Relaxed structures from a DFT study of H on O's site in HfO2 (Pca21)

They can include metastable forms and reference structures, such as a clean host or a free molecule. Learned potentials proposed many of the starting structures, and made any amorphous part.

A periodic cell (HHf64O127, charge +1), relaxed in r2SCAN:
192
Lattice="0 10.0601 10.1175 0 10.0601 -10.1175 -10.4923 10.0601 0" pbc="T T T"
O -9.081 19.924 -8.852
O -1.212 10.247 -8.845
O -3.833 14.903 -8.845
O -6.456 15.276 -8.846
O -1.915 12.92 -8.297
O -7.164 17.94 -8.305
Hf -0.173 8.881 -7.579
Hf -2.804 11.222 -7.572
Hf -5.42 13.915 -7.577
Hf -8.048 16.261 -7.581
O -1.416 10.255 -6.314
O -4.032 14.903 -6.317
O -6.663 15.276 -6.317
O -9.289 19.953 -6.317
O -0.707 7.887 -5.77
O -3.322 12.235 -5.768
O -5.954 12.915 -5.773
O -0.688 12.947 -5.779
O -8.581 17.269 -5.778
O -3.325 17.261 -5.769
O -5.953 17.948 -5.769
O -8.607 22.363 -5.824
Hf -10.327 21.295 -5.052
Hf -2.45 8.888 -5.047
Hf -5.077 11.238 -5.042
Hf -7.698 13.916 -5.044
Hf -2.46 13.924 -5.047
Hf -10.321 16.264 -5.043
Hf -5.076 16.263 -5.044
Hf -7.696 18.941 -5.046
O -1.199 5.216 -3.785
O -3.831 9.873 -3.787
O -6.46 10.228 -3.799
O -1.202 10.252 -3.79
O -9.074 14.901 -3.772
O -3.833 14.901 -3.787
O -6.455 15.276 -3.784
O -1.219 15.276 -3.782
O -9.081 19.938 -3.795
O -3.829 19.93 -3.783
O -6.454 20.303 -3.784
O -1.917 12.907 -3.258
O -9.763 22.31 -3.263
O -1.915 7.89 -3.245
O -4.547 12.231 -3.239
O -7.163 12.908 -3.247
O -9.786 17.264 -3.237
O -4.544 17.264 -3.241
O -7.17 17.946 -3.235
O -1.915 17.939 -3.25
O -7.134 22.954 -3.208
Hf -0.168 3.855 -2.507
Hf -2.785 6.211 -2.517
Hf -5.421 8.887 -2.516
Hf -0.178 8.884 -2.52
Hf -8.048 11.231 -2.52
Hf -2.802 11.232 -2.515
Hf -5.427 13.915 -2.513
Hf -0.188 13.906 -2.527
Hf -8.043 16.265 -2.505
Hf -2.804 16.266 -2.514
Hf -5.418 18.941 -2.512
Hf -8.049 21.267 -2.504
O -1.417 5.22 -1.259
O -4.047 9.876 -1.259
O -6.668 10.242 -1.265
O -1.42 10.242 -1.261
O -4.046 14.904 -1.257
O -1.42 15.273 -1.26
O -9.287 19.933 -1.262
O -4.04 19.933 -1.255
O -6.661 20.309 -1.256
O -9.284 24.958 -1.309
O -9.291 14.902 -1.214
O -6.67 15.271 -1.25
O -0.714 2.856 -0.704
O -3.333 7.209 -0.714
O -5.956 7.885 -0.717
O -0.708 7.882 -0.711
O -8.581 12.234 -0.715
O -3.337 12.237 -0.714
O -5.966 12.918 -0.708
O -0.712 12.912 -0.729
O -8.578 17.261 -0.692
O -3.335 17.263 -0.712
O -5.96 17.945 -0.713
O -0.712 17.942 -0.712
O -8.577 22.292 -0.714
O -3.331 22.299 -0.713
O -5.943 22.981 -0.696
O -8.577 27.315 -0.733
Hf -2.458 3.868 -0.002
Hf -5.079 6.211 0.017
Hf -7.703 8.876 0.004
Hf -2.458 8.89 0.011
Hf -10.324 11.226 0.002
Hf -5.08 11.237 0.014
Hf -7.704 13.909 0.028
Hf -2.457 13.919 0.014
Hf -10.329 16.277 0.025
Hf -5.078 16.263 0.013
Hf -2.453 18.941 0.015
Hf -7.698 18.955 0.004
Hf -10.325 21.301 0.013
Hf -5.071 21.293 0.015
Hf -7.693 23.973 0.008
Hf -10.322 26.317 -0.003
O -1.218 5.212 1.266
O -3.835 9.876 1.271
O -6.46 10.241 1.267
O -1.212 10.252 1.265
O -3.838 14.9 1.275
O -6.458 15.286 1.282
O -1.211 15.28 1.269
O -9.08 19.935 1.268
O -3.833 19.931 1.275
O -6.453 20.305 1.271
O -9.081 24.962 1.251
O -9.083 14.881 1.376
O -4.54 7.207 1.819
O -1.915 7.886 1.816
O -9.795 12.224 1.803
O -4.546 12.237 1.82
O -7.158 12.898 1.805
O -1.917 12.916 1.812
O -9.791 17.267 1.83
O -4.546 17.269 1.814
O -1.922 17.948 1.826
O -7.166 17.955 1.805
O -9.789 22.295 1.818
O -4.534 22.292 1.822
O -7.163 22.975 1.816
O -9.788 27.323 1.805
Hf -0.224 3.819 2.51
Hf -2.802 6.21 2.54
Hf -5.426 8.887 2.539
Hf -0.181 8.906 2.533
Hf -8.047 11.223 2.524
Hf -2.8 11.241 2.537
Hf -5.436 13.909 2.543
Hf -0.181 13.918 2.541
Hf -8.021 16.316 2.526
Hf -2.809 16.266 2.544
Hf -5.413 18.953 2.537
Hf -8.042 21.295 2.543
O -1.385 5.232 3.798
O -4.039 9.866 3.8
O -6.672 10.251 3.801
O -1.418 10.255 3.794
O -4.087 14.919 3.808
H -9.407 14.998 3.769
O -6.787 15.203 3.808
O -1.436 15.272 3.802
O -9.284 19.92 3.801
O -4.045 19.934 3.802
O -6.666 20.293 3.8
O -9.292 24.965 3.799
O -3.325 12.23 4.348
O -0.705 12.918 4.349
O -8.605 17.211 4.341
O -5.987 17.907 4.314
O -8.576 22.29 4.347
O -0.711 7.914 4.353
O -5.93 12.891 4.358
O -3.339 17.27 4.352
Hf -2.458 8.894 5.069
Hf -5.059 11.21 5.078
Hf -2.451 13.91 5.078
Hf -10.371 16.313 5.095
Hf -5.074 16.273 5.091
Hf -7.705 18.937 5.064
Hf -10.322 21.294 5.07
Hf -7.625 13.829 5.157
O -9.078 14.912 6.214
O -1.212 10.249 6.329
O -3.815 14.906 6.34
O -6.426 15.253 6.347
O -9.079 19.923 6.327
O -4.53 12.232 6.878
O -1.911 12.919 6.883
O -9.797 17.258 6.877
O -4.538 17.267 6.871
O -7.162 17.923 6.855
O -9.79 22.29 6.878
Hf -0.181 8.891 7.602
Hf -2.793 11.235 7.604
Hf -5.381 13.912 7.628
Hf -8.041 16.251 7.581
O -1.417 10.241 8.86
O -4.032 14.911 8.868
O -6.663 15.275 8.857
O -9.289 19.928 8.855

A periodic cell (HHf64O127, charge -1), relaxed in r2SCAN:
192
Lattice="0 10.0601 10.1175 0 10.0601 -10.1175 -10.4923 10.0601 0" pbc="T T T"
O -1.201 10.252 -8.852
O -6.449 15.282 -8.855
O -3.824 14.91 -8.847
O -9.072 19.942 -8.846
O -1.891 12.939 -8.287
O -7.163 17.947 -8.307
Hf -0.171 8.894 -7.583
Hf -2.781 11.251 -7.59
Hf -5.415 13.924 -7.585
Hf -8.043 16.269 -7.587
O -1.414 10.254 -6.327
O -4.065 14.909 -6.317
O -1.48 15.215 -6.293
O -6.672 15.276 -6.328
O -9.287 19.928 -6.319
O -0.711 7.887 -5.785
O -3.33 12.225 -5.779
O -5.957 12.91 -5.784
O -8.577 17.266 -5.781
O -3.334 17.266 -5.772
O -5.956 17.946 -5.787
O -8.559 22.272 -5.752
O -0.685 12.931 -5.725
Hf -2.453 8.892 -5.062
Hf -5.077 11.225 -5.058
Hf -7.696 13.915 -5.056
Hf -10.325 16.268 -5.058
Hf -5.077 16.272 -5.053
Hf -7.697 18.953 -5.055
Hf -2.471 13.895 -5.027
Hf -10.311 21.306 -5.044
O -1.207 5.216 -3.794
O -3.835 9.871 -3.794
O -6.454 10.246 -3.79
O -1.211 10.247 -3.796
O -9.082 14.897 -3.799
O -3.842 14.905 -3.788
O -6.454 15.27 -3.805
O -1.222 15.274 -3.789
O -9.071 19.927 -3.785
O -3.825 19.935 -3.793
O -6.449 20.308 -3.783
O -9.088 24.956 -3.839
O -1.924 7.883 -3.267
O -4.541 12.237 -3.255
O -7.165 12.916 -3.251
O -9.791 17.265 -3.268
O -7.153 17.935 -3.27
O -1.927 12.912 -3.222
O -4.543 17.266 -3.241
O -1.919 17.952 -3.247
O -9.795 22.283 -3.225
O -7.173 22.978 -3.204
Hf -0.176 3.855 -2.521
Hf -2.797 6.206 -2.522
Hf -5.421 8.881 -2.521
Hf -0.173 8.89 -2.532
Hf -8.046 11.239 -2.516
Hf -2.801 11.227 -2.519
Hf -5.42 13.918 -2.524
Hf -0.177 13.919 -2.538
Hf -8.04 16.263 -2.545
Hf -2.791 16.266 -2.529
Hf -5.433 18.943 -2.507
Hf -8.043 21.291 -2.504
O -1.425 5.207 -1.267
O -4.047 9.878 -1.262
O -6.667 10.247 -1.263
O -1.426 10.25 -1.263
O -9.284 14.9 -1.257
O -4.04 14.903 -1.262
O -6.664 15.275 -1.281
O -1.416 15.283 -1.263
O -9.311 19.932 -1.25
O -4.051 19.94 -1.263
O -9.288 24.967 -1.284
O -6.688 20.285 -1.24
O -0.739 7.87 -0.772
O -8.568 17.269 -0.797
O -0.705 2.856 -0.72
O -3.337 7.211 -0.723
O -5.952 7.891 -0.711
O -8.571 12.24 -0.713
O -3.332 12.235 -0.716
O -5.955 12.914 -0.726
O -0.704 12.93 -0.711
O -3.328 17.269 -0.721
O -5.959 17.941 -0.702
O -0.704 17.949 -0.714
O -8.575 22.304 -0.71
O -3.325 22.297 -0.706
O -5.948 22.977 -0.707
O -8.574 27.325 -0.72
Hf -2.435 3.854 0.028
Hf -5.073 6.206 0.002
Hf -7.7 8.889 0.006
Hf -2.451 8.887 0.002
Hf -5.079 11.24 0.012
Hf -10.312 11.255 0.028
Hf -7.687 13.928 0.015
Hf -2.449 13.919 0.002
Hf -10.317 16.291 -0.018
Hf -5.081 16.26 0.01
Hf -2.452 18.949 0.006
Hf -10.31 21.309 0.009
Hf -5.08 21.287 0.016
Hf -7.694 23.984 -0.004
Hf -10.317 26.327 -0.003
Hf -7.73 18.904 0.062
O -6.443 15.253 1.241
O -1.198 5.266 1.272
O -3.825 9.878 1.263
O -6.449 10.244 1.265
O -1.199 10.25 1.262
O -9.081 14.892 1.301
O -3.82 14.907 1.266
O -1.203 15.284 1.264
O -3.819 19.941 1.265
O -9.047 20.016 1.266
O -6.435 20.3 1.284
O -9.072 24.973 1.254
O -9.703 17.463 1.575
O -4.535 7.208 1.812
O -1.915 7.89 1.803
O -4.533 12.239 1.807
O -9.78 12.257 1.828
O -7.148 12.905 1.802
O -1.917 12.92 1.813
O -4.533 17.262 1.811
O -1.915 17.951 1.811
O -9.787 22.319 1.824
O -4.532 22.303 1.813
O -7.159 22.986 1.807
O -9.787 27.33 1.808
O -7.156 17.93 1.852
Hf -2.79 6.207 2.542
Hf -5.418 8.89 2.534
Hf -0.173 8.897 2.527
Hf -2.799 11.241 2.538
Hf -8.053 11.253 2.542
Hf -5.422 13.927 2.527
Hf -0.175 13.924 2.535
Hf -2.794 16.268 2.533
Hf -5.425 18.931 2.54
Hf -8.028 21.311 2.541
Hf -0.127 3.945 2.594
Hf -8.159 16.247 2.613
H -10.005 15.916 3.105
O -4.037 9.874 3.793
O -6.66 10.246 3.796
O -1.413 10.269 3.796
O -4.032 14.902 3.793
O -6.648 15.287 3.78
O -1.419 15.282 3.796
O -9.279 19.922 3.798
O -4.037 19.934 3.792
O -6.661 20.309 3.806
O -9.288 24.968 3.789
O -0.719 7.883 4.301
O -3.325 12.234 4.344
O -5.938 12.911 4.329
O -0.703 12.924 4.347
O -3.334 17.268 4.335
O -8.579 22.294 4.348
O -8.569 17.233 4.389
O -5.947 17.956 4.367
Hf -7.679 13.922 5.039
Hf -10.309 16.198 4.998
Hf -2.432 8.882 5.059
Hf -5.073 11.233 5.067
Hf -2.451 13.916 5.066
Hf -5.075 16.259 5.06
Hf -7.692 18.948 5.077
Hf -10.321 21.293 5.064
O -1.198 10.243 6.324
O -3.83 14.906 6.324
O -6.457 15.282 6.32
O -9.071 19.939 6.328
O -4.54 12.237 6.874
O -1.917 12.913 6.87
O -9.784 17.265 6.877
O -4.544 17.262 6.875
O -7.164 17.953 6.883
O -9.79 22.295 6.874
Hf -0.165 8.874 7.594
Hf -2.797 11.233 7.599
Hf -5.431 13.915 7.596
Hf -8.062 16.263 7.57
O -6.667 15.283 8.85
O -1.424 10.247 8.855
O -4.046 14.906 8.856
O -9.291 19.941 8.861

A periodic cell (HHf64O127, charge -3), relaxed in r2SCAN:
192
Lattice="0 10.0601 10.1175 0 10.0601 -10.1175 -10.4923 10.0601 0" pbc="T T T"
O -1.18 10.261 -8.852
O -3.813 14.906 -8.857
O -6.436 15.277 -8.868
O -1.867 12.94 -8.293
O -7.149 17.916 -8.293
Hf -0.143 8.92 -7.586
Hf -2.764 11.261 -7.6
Hf -5.403 13.928 -7.6
Hf -8.039 16.27 -7.592
O -1.41 10.263 -6.322
O -4.052 14.916 -6.335
O -1.462 15.223 -6.295
O -6.66 15.283 -6.35
O -9.282 19.938 -6.308
O -0.704 7.904 -5.789
O -3.317 12.237 -5.8
O -5.945 12.919 -5.801
O -8.575 17.273 -5.784
O -3.326 17.273 -5.787
O -5.958 17.956 -5.778
O -0.656 12.933 -5.714
O -8.567 22.2 -5.573
Hf -2.455 8.898 -5.06
Hf -5.07 11.228 -5.068
Hf -7.699 13.923 -5.085
Hf -10.329 16.275 -5.072
Hf -5.067 16.287 -5.073
Hf -7.701 18.983 -5.078
Hf -2.451 13.893 -5.036
Hf -10.332 21.278 -5.004
O -1.21 5.214 -3.806
O -3.838 9.879 -3.784
O -1.231 10.236 -3.775
O -6.448 10.269 -3.784
O -9.084 14.904 -3.837
O -3.828 14.927 -3.821
O -6.461 15.294 -3.843
O -1.221 15.281 -3.794
O -9.082 19.907 -3.769
O -3.821 19.931 -3.784
O -6.453 20.307 -3.783
O -9.096 24.96 -3.842
O -1.925 7.873 -3.278
O -4.523 12.266 -3.309
O -7.172 12.927 -3.309
O -9.804 17.265 -3.279
O -4.545 17.272 -3.254
O -7.157 17.947 -3.282
O -1.915 17.958 -3.254
O -1.934 12.916 -3.22
O -9.828 22.258 -3.166
O -7.174 22.972 -3.171
Hf -5.41 13.943 -2.595
Hf -8.049 16.273 -2.582
Hf -0.18 3.849 -2.54
Hf -2.806 6.21 -2.518
Hf -5.429 8.905 -2.49
Hf -0.183 8.884 -2.517
Hf -8.042 11.247 -2.539
Hf -2.838 11.239 -2.486
Hf -0.175 13.924 -2.541
Hf -2.788 16.273 -2.539
Hf -5.443 18.94 -2.501
Hf -8.049 21.297 -2.503
O -1.426 5.206 -1.273
O -6.722 10.256 -1.253
O -1.452 10.256 -1.254
O -9.287 14.919 -1.322
O -4.043 14.921 -1.302
O -6.656 15.302 -1.313
O -1.413 15.296 -1.269
O -4.06 19.945 -1.262
O -9.284 24.969 -1.288
O -4.098 9.927 -1.228
O -9.335 19.937 -1.24
O -6.704 20.274 -1.233
O -5.942 12.93 -0.902
O -0.747 7.873 -0.771
O -8.613 12.276 -0.802
O -8.57 17.279 -0.834
O -0.703 2.853 -0.733
O -3.335 7.226 -0.723
O -5.96 7.877 -0.725
O -3.352 12.265 -0.698
O -0.702 12.939 -0.712
O -3.337 17.281 -0.735
O -5.958 17.935 -0.7
O -0.707 17.95 -0.724
O -8.568 22.301 -0.694
O -3.318 22.296 -0.699
O -5.94 22.979 -0.696
O -8.569 27.33 -0.719
Hf -7.671 13.923 -0.079
Hf -2.417 3.849 0.029
Hf -5.071 6.209 -0.014
Hf -7.694 8.907 0.044
Hf -2.469 8.912 0.017
Hf -10.284 11.256 0.029
Hf -2.454 13.937 -0.002
Hf -5.075 16.244 0.013
Hf -10.305 16.281 -0.037
Hf -2.449 18.945 0.011
Hf -10.314 21.316 0.008
Hf -5.08 21.285 0.014
Hf -7.687 23.984 -0.01
Hf -10.303 26.339 -0.013
Hf -5.164 11.357 0.119
Hf -7.733 18.871 0.089
O -6.355 10.102 1.236
O -9.09 14.892 1.193
O -3.803 14.954 1.214
O -6.498 15.222 1.238
O -9.063 24.98 1.244
O -1.188 5.276 1.27
O -9.036 9.943 1.285
O -3.778 9.91 1.291
O -1.163 10.241 1.265
O -1.185 15.292 1.259
O -3.805 19.95 1.263
O -9.027 20.024 1.266
O -6.424 20.298 1.29
O -6.913 12.613 1.376
O -9.669 17.464 1.544
O -4.514 7.205 1.795
O -1.9 7.889 1.806
O -9.746 12.3 1.824
O -1.9 12.931 1.8
O -4.53 17.272 1.801
O -1.904 17.954 1.805
O -9.776 22.326 1.817
O -4.523 22.305 1.808
O -7.153 22.99 1.804
O -9.775 27.353 1.794
O -4.492 12.269 1.877
O -7.133 17.911 1.859
Hf -2.771 6.198 2.524
Hf -5.387 8.879 2.538
Hf -0.146 8.878 2.516
Hf -2.779 11.26 2.547
Hf -0.169 13.931 2.523
Hf -2.8 16.256 2.516
Hf -8.018 21.314 2.536
Hf -0.058 3.983 2.622
Hf -5.602 13.894 2.609
Hf -8.119 16.139 2.614
Hf -5.421 18.926 2.551
Hf -8.044 11.466 2.658
H -9.992 15.916 3.074
O -4.011 9.863 3.807
O -6.638 10.271 3.785
O -1.392 10.271 3.796
O -4.01 14.88 3.771
O -1.407 15.296 3.786
O -6.534 15.458 3.833
O -9.27 19.93 3.787
O -4.022 19.947 3.79
O -6.658 20.329 3.806
O -9.286 24.976 3.772
O -0.715 7.89 4.295
O -0.707 12.929 4.328
O -3.324 17.275 4.321
O -8.583 22.305 4.326
O -3.304 12.212 4.379
O -5.929 12.901 4.39
O -8.566 17.254 4.369
O -5.905 18.018 4.402
Hf -7.71 13.955 4.947
Hf -2.463 13.929 5.044
Hf -10.284 16.205 5
Hf -10.322 21.294 5.045
Hf -2.422 8.891 5.051
Hf -5.055 11.212 5.081
Hf -5.049 16.268 5.064
Hf -7.681 18.936 5.07
O -1.195 10.25 6.321
O -3.832 14.912 6.317
O -6.464 15.284 6.323
O -9.07 19.943 6.318
O -9.796 22.303 6.833
O -4.54 12.228 6.892
O -1.927 12.92 6.866
O -9.78 17.272 6.878
O -4.543 17.279 6.901
O -7.168 17.964 6.88
Hf -0.162 8.886 7.591
Hf -2.795 11.24 7.601
Hf -5.456 13.908 7.58
Hf -8.051 16.263 7.56
O -4.051 14.91 8.847
O -6.668 15.281 8.847
O -1.43 10.244 8.858
O -9.308 19.947 8.86

A periodic cell (HHf64O127, charge -2, atomic moments summing to 0.7 μB), relaxed in r2SCAN:
192
Lattice="0 10.0601 10.1175 0 10.0601 -10.1175 -10.4923 10.0601 0" pbc="T T T"
O -1.186 10.247 -8.85
O -3.82 14.909 -8.855
O -6.442 15.281 -8.859
O -9.052 19.943 -8.839
O -1.881 12.932 -8.29
O -7.155 17.94 -8.304
Hf -0.162 8.891 -7.583
Hf -2.765 11.265 -7.595
Hf -5.405 13.927 -7.59
Hf -8.036 16.266 -7.591
O -1.404 10.26 -6.324
O -4.038 14.91 -6.328
O -6.657 15.279 -6.335
O -9.28 19.903 -6.317
O -0.707 7.889 -5.783
O -3.31 12.233 -5.78
O -5.94 12.917 -5.787
O -8.568 17.26 -5.781
O -3.324 17.274 -5.776
O -5.949 17.944 -5.782
O -0.65 12.946 -5.696
O -8.547 22.206 -5.689
Hf -2.45 8.893 -5.063
Hf -5.065 11.228 -5.066
Hf -7.688 13.919 -5.067
Hf -10.318 16.267 -5.065
Hf -5.061 16.272 -5.062
Hf -7.693 18.953 -5.06
Hf -2.441 13.91 -5.045
Hf -10.309 21.286 -5.037
O -1.204 5.22 -3.798
O -3.83 9.872 -3.796
O -1.212 10.241 -3.789
O -6.446 10.259 -3.791
O -9.075 14.904 -3.824
O -3.829 14.909 -3.8
O -6.448 15.28 -3.813
O -1.227 15.275 -3.782
O -9.071 19.92 -3.782
O -3.826 19.94 -3.793
O -6.446 20.306 -3.79
O -9.089 24.969 -3.848
O -1.923 7.881 -3.26
O -4.532 12.241 -3.269
O -7.162 12.921 -3.269
O -9.789 17.267 -3.271
O -7.152 17.943 -3.264
O -1.912 17.956 -3.251
O -1.923 12.915 -3.225
O -4.537 17.268 -3.247
O -9.796 22.275 -3.205
O -7.158 22.967 -3.225
Hf -0.172 3.859 -2.534
Hf -2.797 6.201 -2.518
Hf -5.419 8.889 -2.522
Hf -0.173 8.884 -2.524
Hf -8.042 11.244 -2.524
Hf -2.801 11.234 -2.52
Hf -5.411 13.922 -2.546
Hf -0.171 13.923 -2.545
Hf -8.042 16.263 -2.549
Hf -2.786 16.27 -2.532
Hf -5.426 18.945 -2.514
Hf -8.037 21.294 -2.514
O -1.415 5.21 -1.263
O -4.051 9.89 -1.259
O -6.67 10.251 -1.263
O -1.422 10.258 -1.265
O -9.282 14.913 -1.311
O -4.033 14.907 -1.272
O -6.653 15.288 -1.282
O -1.409 15.289 -1.264
O -9.305 19.937 -1.255
O -4.046 19.941 -1.266
O -9.279 24.964 -1.29
O -6.676 20.288 -1.247
O -5.937 12.911 -0.783
O -8.572 17.277 -0.787
O -0.693 2.853 -0.736
O -3.328 7.215 -0.72
O -5.944 7.893 -0.713
O -0.728 7.889 -0.749
O -3.322 12.242 -0.717
O -8.573 12.251 -0.743
O -0.697 12.935 -0.713
O -3.324 17.271 -0.718
O -5.949 17.942 -0.706
O -0.7 17.953 -0.706
O -8.564 22.3 -0.709
O -3.319 22.303 -0.708
O -5.945 22.977 -0.71
O -8.561 27.318 -0.703
Hf -5.066 6.204 -0.004
Hf -7.69 8.887 0.009
Hf -2.45 8.896 0.002
Hf -10.295 11.275 0.048
Hf -5.085 11.257 0.017
Hf -7.679 13.928 -0.008
Hf -2.442 13.924 0
Hf -10.311 16.273 -0.011
Hf -5.075 16.257 0.011
Hf -2.447 18.953 0.007
Hf -10.309 21.31 0
Hf -5.069 21.291 0.012
Hf -7.687 23.984 -0.005
Hf -10.308 26.328 -0.009
Hf -2.4 3.845 0.057
Hf -7.712 18.903 0.055
O -9.081 14.941 1.184
O -9.067 24.972 1.248
O -1.192 5.277 1.285
O -3.819 9.886 1.266
O -6.427 10.217 1.262
O -1.195 10.261 1.257
O -3.813 14.915 1.259
O -6.437 15.229 1.251
O -1.194 15.287 1.261
O -3.812 19.947 1.259
O -9.055 19.995 1.261
O -6.436 20.309 1.277
O -7.08 12.827 1.682
O -9.745 17.388 1.669
O -4.529 7.203 1.807
O -1.925 7.911 1.807
O -9.736 12.255 1.834
O -4.508 12.254 1.8
O -1.907 12.927 1.81
O -4.535 17.262 1.812
O -7.17 17.938 1.846
O -1.914 17.953 1.814
O -9.779 22.316 1.815
O -4.53 22.305 1.812
O -7.154 22.988 1.809
O -9.782 27.327 1.81
Hf -2.769 6.203 2.524
Hf -5.406 8.882 2.532
Hf -0.165 8.894 2.517
Hf -2.787 11.245 2.53
Hf -8.04 11.263 2.548
Hf -5.428 13.922 2.534
Hf -0.167 13.925 2.527
Hf -2.789 16.269 2.531
Hf -5.432 18.931 2.543
Hf -8.028 21.308 2.533
Hf -8.141 16.186 2.634
Hf -10.488 14.075 2.686
H -8.49 14.158 3.21
O -1.44 5.21 3.822
O -4.03 9.879 3.791
O -6.644 10.237 3.794
O -1.409 10.284 3.796
O -4.014 14.895 3.788
O -1.407 15.287 3.791
O -6.588 15.363 3.829
O -9.275 19.931 3.792
O -4.03 19.937 3.79
O -6.659 20.321 3.799
O -9.28 24.968 3.776
O -0.723 7.914 4.297
O -3.327 12.239 4.341
O -5.954 12.903 4.298
O -0.699 12.93 4.34
O -3.326 17.268 4.333
O -8.573 22.301 4.336
O -8.576 17.248 4.395
O -5.93 17.988 4.38
Hf -7.7 13.922 5.019
Hf -10.341 16.256 5.006
Hf -2.435 8.897 5.057
Hf -5.07 11.235 5.064
Hf -2.448 13.922 5.058
Hf -5.07 16.265 5.06
Hf -7.69 18.948 5.071
Hf -10.317 21.296 5.056
O -1.196 10.254 6.323
O -3.829 14.909 6.317
O -6.455 15.279 6.33
O -9.071 19.943 6.326
O -4.537 12.243 6.866
O -1.918 12.916 6.861
O -9.771 17.279 6.922
O -4.54 17.266 6.886
O -7.155 17.96 6.882
O -9.784 22.303 6.857
Hf -0.164 8.889 7.605
Hf -2.792 11.24 7.6
Hf -5.429 13.921 7.594
Hf -8.056 16.264 7.561
O -1.425 10.25 8.857
O -4.043 14.912 8.85
O -6.663 15.284 8.852
O -9.287 19.947 8.869
